Relaxed structures: NaF

Films of NaF with (001) faces were cut to different thicknesses. Each has the bulk's composition, and bare surfaces. The in-plane lattice was held at the bulk's, and all atoms relaxed.

NaF (Fm-3m), relaxed in LDA (Quantum ESPRESSO):
{"group": "Fm-3m", "cell": {"a": 4.497}, "sites": [["F", "4b", 0, 0, 0.5], ["Na", "4a", 0, 0, 0]]}

The (001) surface of NaF (Fm-3m), 4.5 Å film, relaxed in LDA (Quantum ESPRESSO):
4
Lattice="3.1797 0 0 0 3.1797 0 0 0 15.2519" pbc="T T F"
F 0 0 6.495
Na 1.59 1.59 6.514
Na 0 0 8.738
F 1.59 1.59 8.756

The (001) surface of NaF (Fm-3m), 6.8 Å film, relaxed in LDA (Quantum ESPRESSO):
6
Lattice="3.1797 0 0 0 3.1797 0 0 0 17.5039" pbc="T T F"
F 0 0 6.497
Na 1.59 1.59 6.511
Na 0 0 8.752
F 1.59 1.59 8.752
F 0 0 11.007
Na 1.59 1.59 10.993

The (001) surface of NaF (Fm-3m), 9.0 Å film, relaxed in LDA (Quantum ESPRESSO):
8
Lattice="3.1797 0 0 0 3.1797 0 0 0 19.7558" pbc="T T F"
F 0 0 6.496
Na 1.59 1.59 6.511
Na 0 0 8.75
F 1.59 1.59 8.753
F 0 0 11.003
Na 1.59 1.59 11.006
Na 0 0 13.245
F 1.59 1.59 13.26

The (001) surface of NaF (Fm-3m), 11.3 Å film, relaxed in LDA (Quantum ESPRESSO):
10
Lattice="3.1797 0 0 0 3.1797 0 0 0 22.0077" pbc="T T F"
F 0 0 6.496
Na 1.59 1.59 6.511
Na 0 0 8.75
F 1.59 1.59 8.752
F 0 0 11.004
Na 1.59 1.59 11.004
Na 0 0 13.258
F 1.59 1.59 13.256
F 0 0 15.512
Na 1.59 1.59 15.497
